Relaxed structures: Ni3AsS

Films of Ni3AsS were cut with (010) or (110) faces. Each has the bulk's composition, and bare surfaces. Indices refer to the conventional cell of the ordered crystal (Pmc21). The in-plane lattice was held at the bulk's, and all atoms relaxed.

Ni3AsS (Pmc21), relaxed in PBEsol:
{"group": "Pmc2_1", "cell": {"a": 3.639, "b": 6.443, "c": 5.746}, "sites": [["As", "2b", 0.5, 0.1488, 0.7379], ["Ni", "2a", 0, 0.0841, 0.0016], ["Ni", "2a", 0, 0.3181, 0.5947], ["Ni", "2b", 0.5, 0.1972, 0.3234], ["S", "2a", 0, 0.3656, 0.2201]]}

The (010) surface of Ni3AsS (Pmc21), 12.9 Å film, relaxed in r2SCAN:
20
Lattice="5.8431 0 0 0 3.6369 0 0 0 24.1544" pbc="T T F"
S 4.293 0 6.442
Ni 0.538 0 6.957
Ni 4.845 1.818 7.549
As 1.456 1.818 7.837
Ni 2.97 0 8.215
Ni 5.757 0 9.481
As 4.257 1.818 9.785
Ni 1.877 1.818 10.076
Ni 3.441 0 10.903
S 1.274 0 11.2
S 4.195 0 12.954
Ni 0.519 0 13.251
Ni 4.798 1.818 14.079
As 1.335 1.818 14.369
Ni 2.836 0 14.674
Ni 0.048 0 15.939
As 4.377 1.818 16.317
Ni 1.924 1.818 16.605
Ni 3.459 0 17.197
S 1.372 0 17.713

The (010) surface of Ni3AsS (Pmc21), 12.9 Å film, relaxed in PBEsol:
20
Lattice="5.7459 0 0 0 3.6386 0 0 0 24.1544" pbc="T T F"
S 4.211 0 6.466
Ni 0.542 0 6.98
Ni 4.753 1.819 7.557
As 1.46 1.819 7.855
Ni 2.939 0 8.268
Ni 5.671 0 9.469
As 4.202 1.819 9.808
Ni 1.812 1.819 10.108
Ni 3.377 0 10.904
S 1.231 0 11.216
S 4.104 0 12.939
Ni 0.504 0 13.25
Ni 4.685 1.819 14.046
As 1.329 1.819 14.347
Ni 2.798 0 14.685
Ni 0.066 0 15.886
As 4.333 1.819 16.299
Ni 1.88 1.819 16.597
Ni 3.415 0 17.174
S 1.338 0 17.688

The (110) surface of Ni3AsS (Pmc21), 9.5 Å film, relaxed in r2SCAN:
30
Lattice="5.8431 0 0 0 7.4286 0 0 0 21.9729" pbc="T T F"
As 1.309 1.754 7.084
Ni 0.043 7.177 7.097
S 1.375 5.529 7.298
Ni 3.496 5.768 7.324
Ni 4.93 2.042 7.441
S 4.262 3.937 8.053
Ni 0.627 3.712 8.241
As 4.158 0.204 8.385
Ni 1.887 7.344 8.572
Ni 2.848 2.35 8.854
Ni 0.017 1.403 9.888
Ni 4.776 3.771 10.2
As 1.359 3.436 10.381
Ni 3.456 0.087 10.52
S 1.294 7.209 10.668
S 4.215 5.608 11.305
Ni 0.534 5.302 11.453
As 4.28 1.953 11.592
Ni 1.854 1.618 11.773
Ni 2.938 3.986 12.084
Ni 5.77 3.039 13.119
Ni 4.808 5.474 13.401
As 1.237 5.186 13.588
Ni 3.548 1.678 13.732
S 1.341 1.453 13.92
Ni 2.009 3.348 14.532
Ni 0.575 7.05 14.649
S 4.296 7.288 14.675
As 4.231 3.635 14.889
Ni 2.964 5.64 14.876

The (110) surface of Ni3AsS (Pmc21), 9.5 Å film, relaxed in PBEsol:
30
Lattice="5.7459 0 0 0 7.3999 0 0 0 21.9729" pbc="T T F"
Ni 0.037 7.1 7.048
As 1.312 1.697 7.108
S 1.335 5.454 7.324
Ni 3.442 5.709 7.322
Ni 4.826 2.005 7.411
S 4.178 3.888 8.069
Ni 0.619 3.641 8.263
As 4.102 0.165 8.384
Ni 1.837 7.256 8.588
Ni 2.819 2.286 8.92
Ni 0.038 1.392 9.834
Ni 4.679 3.765 10.203
As 1.361 3.433 10.4
Ni 3.399 0.087 10.514
S 1.255 7.169 10.676
S 4.128 5.599 11.296
Ni 0.526 5.281 11.458
As 4.234 1.935 11.572
Ni 1.806 1.603 11.77
Ni 2.911 3.976 12.139
Ni 5.692 3.083 13.053
Ni 4.71 5.512 13.385
As 1.229 5.204 13.588
Ni 3.492 1.728 13.71
S 1.305 1.48 13.904
Ni 1.953 3.363 14.562
S 4.208 7.314 14.649
Ni 0.569 7.06 14.65
As 4.185 3.671 14.865
Ni 2.91 5.668 14.925
